Relaxed structures: In5P2As2Sb

In In5P2As2Sb, every In atom was replaced by B, Al or Ga. Each began in the structure of In5P2As2Sb, and the atoms and the lattice relaxed within its symmetry.

In5P2As2Sb (Imm2), relaxed in r2SCAN:
{"group": "Imm2", "cell": {"a": 4.329, "b": 21.674, "c": 6.089}, "sites": [["As", "4d", 0, 0.3944, 0.9997], ["In", "2b", 0, 0.5, 0.2167], ["In", "4d", 0, 0.1092, 0.2502], ["In", "4d", 0, 0.2974, 0.2652], ["P", "4d", 0, 0.2044, 0.001], ["Sb", "2a", 0, 0, 0.0011]]}

In5P2As2Sb (Imm2), relaxed in PBEsol:
{"group": "Imm2", "cell": {"a": 4.31, "b": 21.576, "c": 6.06}, "sites": [["As", "4d", 0, 0.3943, 0.9997], ["In", "2b", 0, 0.5, 0.2163], ["In", "4d", 0, 0.1094, 0.2498], ["In", "4d", 0, 0.2973, 0.2658], ["P", "4d", 0, 0.2045, 0.0007], ["Sb", "2a", 0, 0, 0.0017]]}

B5P2As2Sb (Imm2), relaxed in r2SCAN:
{"group": "Imm2", "cell": {"a": 3.378, "b": 16.945, "c": 4.768}, "sites": [["As", "4d", 0, 0.3937, 0.0015], ["B", "2b", 0, 0.5, 0.7929], ["B", "4d", 0, 0.1117, 0.7507], ["B", "4d", 0, 0.2957, 0.7307], ["P", "4d", 0, 0.2044, 0.993], ["Sb", "2a", 0, 0, 0.0051]]}

B5P2As2Sb (Imm2), relaxed in PBEsol:
{"group": "Imm2", "cell": {"a": 3.364, "b": 16.881, "c": 4.748}, "sites": [["As", "4d", 0, 0.3935, 0.9987], ["B", "2b", 0, 0.5, 0.2062], ["B", "4d", 0, 0.1119, 0.2492], ["B", "4d", 0, 0.2956, 0.2698], ["P", "4d", 0, 0.2046, 0.0063], ["Sb", "2a", 0, 0, 0.9959]]}

Al5P2As2Sb (Imm2), relaxed in r2SCAN:
{"group": "Imm2", "cell": {"a": 4.027, "b": 20.191, "c": 5.673}, "sites": [["Al", "2b", 0, 0.5, 0.7868], ["Al", "4d", 0, 0.1102, 0.7486], ["Al", "4d", 0, 0.2969, 0.7349], ["As", "4d", 0, 0.3937, 0], ["P", "4d", 0, 0.2046, 0.9988], ["Sb", "2a", 0, 0, 0.9986]]}

Al5P2As2Sb (Imm2), relaxed in PBEsol:
{"group": "Imm2", "cell": {"a": 4.021, "b": 20.159, "c": 5.66}, "sites": [["Al", "2b", 0, 0.5, 0.2125], ["Al", "4d", 0, 0.1105, 0.251], ["Al", "4d", 0, 0.2968, 0.266], ["As", "4d", 0, 0.3935, 0.0001], ["P", "4d", 0, 0.2049, 0.0008], ["Sb", "2a", 0, 0, 0.0019]]}

Ga5P2As2Sb (Imm2), relaxed in r2SCAN:
{"group": "Imm2", "cell": {"a": 4.018, "b": 20.099, "c": 5.646}, "sites": [["As", "4d", 0, 0.3941, 0.9996], ["Ga", "2b", 0, 0.5, 0.2153], ["Ga", "4d", 0, 0.1099, 0.2504], ["Ga", "4d", 0, 0.2969, 0.2656], ["P", "4d", 0, 0.2045, 0.0019], ["Sb", "2a", 0, 0, 0.9997]]}

Ga5P2As2Sb (Imm2), relaxed in PBEsol:
{"group": "Imm2", "cell": {"a": 4.012, "b": 20.053, "c": 5.628}, "sites": [["As", "4d", 0, 0.394, 0.9996], ["Ga", "2b", 0, 0.5, 0.2149], ["Ga", "4d", 0, 0.1101, 0.2502], ["Ga", "4d", 0, 0.2968, 0.2662], ["P", "4d", 0, 0.2047, 0.0014], ["Sb", "2a", 0, 0, 0.0002]]}

Ga5P2As2Sb (Imm2), held on the lattice of In5P2As2Sb, relaxed in r2SCAN:
{"group": "Imm2", "cell": {"a": 4.329, "b": 21.673, "c": 6.089}, "sites": [["As", "4d", 0, 0.3945, 0.9986], ["Ga", "2b", 0, 0.5, 0.2219], ["Ga", "4d", 0, 0.1102, 0.2507], ["Ga", "4d", 0, 0.2964, 0.2614], ["P", "4d", 0, 0.2038, 0.0051], ["Sb", "2a", 0, 0, 0.9964]]}

Ga5P2As2Sb (Imm2), held on the lattice of In5P2As2Sb, relaxed in PBEsol:
{"group": "Imm2", "cell": {"a": 4.31, "b": 21.576, "c": 6.06}, "sites": [["As", "4d", 0, 0.3945, 0.9986], ["Ga", "2b", 0, 0.5, 0.2211], ["Ga", "4d", 0, 0.1102, 0.2506], ["Ga", "4d", 0, 0.2963, 0.2623], ["P", "4d", 0, 0.2039, 0.0046], ["Sb", "2a", 0, 0, 0.9968]]}
